Relaxed structures: WSSe

A uniaxial stress strained WSSe along [001]. Positive strain is tensile. Indices refer to the conventional cell of the ordered crystal (Pm). On the hexagonal axes of the simpler crystal in which S and Se aren't told apart, [001] is of the type <0001>. The atoms and the rest of the lattice relaxed, so that the only stress is the imposed one.

WSSe (Pm), +0.75% uniaxial strain along [001], relaxed in r2SCAN+D3(BJ) (VASP):
{"group": "Pm", "cell": {"a": 5.593, "b": 3.231, "c": 12.896, "beta": 90.4}, "sites": [["S", "1a", 0.3357, 0, 0.6264], ["S", "1a", 0.3394, 0, 0.8661], ["S", "1b", 0.1607, 0.5, 0.1303], ["S", "1b", 0.8362, 0.5, 0.6289], ["Se", "1a", 0.6592, 0, 0.1177], ["Se", "1a", 0.6639, 0, 0.3792], ["Se", "1b", 0.1644, 0.5, 0.3817], ["Se", "1b", 0.8407, 0.5, 0.8787], ["W", "1a", 0.3257, 0, 0.2489], ["W", "1a", 0.6682, 0, 0.7468], ["W", "1b", 0.1742, 0.5, 0.7466], ["W", "1b", 0.8318, 0.5, 0.2487]]}

WSSe (Pm), +0.75% uniaxial strain along [001], relaxed in rev-vdW-DF2 (VASP):
{"group": "Pm", "cell": {"a": 5.597, "b": 3.234, "c": 12.898, "beta": 90.46}, "sites": [["S", "1a", 0.3357, 0, 0.6251], ["S", "1a", 0.34, 0, 0.8672], ["S", "1b", 0.16, 0.5, 0.1291], ["S", "1b", 0.8362, 0.5, 0.6275], ["Se", "1a", 0.6585, 0, 0.116], ["Se", "1a", 0.6639, 0, 0.3809], ["Se", "1b", 0.1645, 0.5, 0.3834], ["Se", "1b", 0.8414, 0.5, 0.8802], ["W", "1a", 0.3254, 0, 0.2489], ["W", "1a", 0.6686, 0, 0.7467], ["W", "1b", 0.1745, 0.5, 0.7464], ["W", "1b", 0.8314, 0.5, 0.2487]]}

WSSe (Pm), +1.5% uniaxial strain along [001], relaxed in r2SCAN+D3(BJ) (VASP):
{"group": "Pm", "cell": {"a": 5.592, "b": 3.231, "c": 12.992, "beta": 90.45}, "sites": [["S", "1a", 0.3356, 0, 0.6271], ["S", "1a", 0.3397, 0, 0.8652], ["S", "1b", 0.1603, 0.5, 0.1312], ["S", "1b", 0.836, 0.5, 0.6297], ["Se", "1a", 0.6589, 0, 0.1185], ["Se", "1a", 0.6641, 0, 0.3784], ["Se", "1b", 0.1645, 0.5, 0.3809], ["Se", "1b", 0.841, 0.5, 0.8779], ["W", "1a", 0.3256, 0, 0.249], ["W", "1a", 0.6684, 0, 0.7468], ["W", "1b", 0.1743, 0.5, 0.7465], ["W", "1b", 0.8316, 0.5, 0.2487]]}

WSSe (Pm), +1.5% uniaxial strain along [001], relaxed in rev-vdW-DF2 (VASP):
{"group": "Pm", "cell": {"a": 5.595, "b": 3.233, "c": 12.994, "beta": 90.48}, "sites": [["S", "1a", 0.3358, 0, 0.6258], ["S", "1a", 0.3403, 0, 0.8663], ["S", "1b", 0.1597, 0.5, 0.13], ["S", "1b", 0.8364, 0.5, 0.6283], ["Se", "1a", 0.6582, 0, 0.1169], ["Se", "1a", 0.6638, 0, 0.3801], ["Se", "1b", 0.1643, 0.5, 0.3825], ["Se", "1b", 0.8417, 0.5, 0.8793], ["W", "1a", 0.3252, 0, 0.249], ["W", "1a", 0.6689, 0, 0.7466], ["W", "1b", 0.1747, 0.5, 0.7464], ["W", "1b", 0.8311, 0.5, 0.2487]]}

WSSe (Pm), +2.25% uniaxial strain along [001], relaxed in r2SCAN+D3(BJ) (VASP):
{"group": "Pm", "cell": {"a": 5.591, "b": 3.23, "c": 13.088, "beta": 90.47}, "sites": [["S", "1a", 0.3357, 0, 0.6279], ["S", "1a", 0.3401, 0, 0.8643], ["S", "1b", 0.1599, 0.5, 0.1322], ["S", "1b", 0.8362, 0.5, 0.6304], ["Se", "1a", 0.6586, 0, 0.1194], ["Se", "1a", 0.6639, 0, 0.3775], ["Se", "1b", 0.1644, 0.5, 0.38], ["Se", "1b", 0.8413, 0.5, 0.877], ["W", "1a", 0.3254, 0, 0.2491], ["W", "1a", 0.6687, 0, 0.7468], ["W", "1b", 0.1745, 0.5, 0.7465], ["W", "1b", 0.8313, 0.5, 0.2488]]}

WSSe (Pm), +2.25% uniaxial strain along [001], relaxed in rev-vdW-DF2 (VASP):
{"group": "Pm", "cell": {"a": 5.594, "b": 3.232, "c": 13.09, "beta": 90.53}, "sites": [["S", "1a", 0.336, 0, 0.6266], ["S", "1a", 0.341, 0, 0.8654], ["S", "1b", 0.159, 0.5, 0.1309], ["S", "1b", 0.8365, 0.5, 0.6291], ["Se", "1a", 0.6575, 0, 0.1178], ["Se", "1a", 0.6637, 0, 0.3793], ["Se", "1b", 0.1642, 0.5, 0.3817], ["Se", "1b", 0.8424, 0.5, 0.8784], ["W", "1a", 0.3248, 0, 0.249], ["W", "1a", 0.6693, 0, 0.7466], ["W", "1b", 0.175, 0.5, 0.7463], ["W", "1b", 0.8307, 0.5, 0.2488]]}

WSSe (Pm), +2.25% uniaxial strain along [001], other dimensions held, relaxed in r2SCAN+D3(BJ) (VASP):
{"group": "Pm", "cell": {"a": 5.594, "b": 3.231, "c": 13.088, "beta": 90.41}, "sites": [["S", "1a", 0.3362, 0, 0.6279], ["S", "1a", 0.3401, 0, 0.8643], ["S", "1b", 0.1599, 0.5, 0.1322], ["S", "1b", 0.8367, 0.5, 0.6305], ["Se", "1a", 0.6586, 0, 0.1195], ["Se", "1a", 0.6634, 0, 0.3775], ["Se", "1b", 0.1639, 0.5, 0.38], ["Se", "1b", 0.8413, 0.5, 0.8769], ["W", "1a", 0.3252, 0, 0.2491], ["W", "1a", 0.6689, 0, 0.7468], ["W", "1b", 0.1747, 0.5, 0.7465], ["W", "1b", 0.8311, 0.5, 0.2488]]}

WSSe (Pm), +2.25% uniaxial strain along [001], other dimensions held, relaxed in rev-vdW-DF2 (VASP):
{"group": "Pm", "cell": {"a": 5.599, "b": 3.235, "c": 13.09, "beta": 90.46}, "sites": [["S", "1a", 0.3362, 0, 0.6267], ["S", "1a", 0.3405, 0, 0.8653], ["S", "1b", 0.1595, 0.5, 0.131], ["S", "1b", 0.8367, 0.5, 0.6291], ["Se", "1a", 0.6581, 0, 0.1179], ["Se", "1a", 0.6635, 0, 0.3792], ["Se", "1b", 0.164, 0.5, 0.3816], ["Se", "1b", 0.8418, 0.5, 0.8783], ["W", "1a", 0.325, 0, 0.249], ["W", "1a", 0.6691, 0, 0.7466], ["W", "1b", 0.1749, 0.5, 0.7464], ["W", "1b", 0.8308, 0.5, 0.2488]]}
